Relaxed structures from a DFT study of HfO2 (P21/c)

They can include metastable forms, forms that only their symmetry keeps from distorting, and reference structures, such as a clean host or a free molecule. Many lattices were held, and may come from another functional.

The perfect crystal (HfO2), relaxed in PBEsol with the lattice free:
{"group": "P2_1/c", "cell": {"a": 5.075, "b": 5.156, "c": 5.243, "beta": 99.63}, "sites": [["Hf", "4e", 0.2227, 0.0427, 0.2923], ["O", "4e", 0.0531, 0.7417, 0.5192], ["O", "4e", 0.4283, 0.1619, 0.66]]}
